Relaxed structures: Si2N2O

A uniaxial stress strained Si2N2O along [010]. Positive strain is tensile. The atoms and the rest of the lattice relaxed, so that the only stress is the imposed one.

Si2N2O (Cmc21), +1% uniaxial strain along [010], relaxed in PBE (VASP):
{"group": "Cmc2_1", "cell": {"a": 8.942, "b": 5.603, "c": 4.892}, "sites": [["N", "8b", 0.2213, 0.1229, 0.8851], ["O", "4a", 0, 0.2036, 0.2782], ["Si", "8b", 0.178, 0.1487, 0.2294]]}

Si2N2O (Cmc21), +2% uniaxial strain along [010], relaxed in PBE (VASP):
{"group": "Cmc2_1", "cell": {"a": 8.918, "b": 5.659, "c": 4.887}, "sites": [["N", "8b", 0.2229, 0.1225, 0.8851], ["O", "4a", 0, 0.1988, 0.2779], ["Si", "8b", 0.1789, 0.1473, 0.2296]]}

Si2N2O (Cmc21), +3% uniaxial strain along [010], relaxed in PBE (VASP):
{"group": "Cmc2_1", "cell": {"a": 8.893, "b": 5.714, "c": 4.881}, "sites": [["N", "8b", 0.2244, 0.1223, 0.8849], ["O", "4a", 0, 0.1942, 0.2777], ["Si", "8b", 0.1797, 0.146, 0.2299]]}

Si2N2O (Cmc21), +3% uniaxial strain along [010], other dimensions held, relaxed in PBE (VASP):
{"group": "Cmc2_1", "cell": {"a": 8.966, "b": 5.714, "c": 4.896}, "sites": [["N", "8b", 0.2253, 0.1221, 0.886], ["O", "4a", 0, 0.1912, 0.2748], ["Si", "8b", 0.1794, 0.146, 0.2302]]}
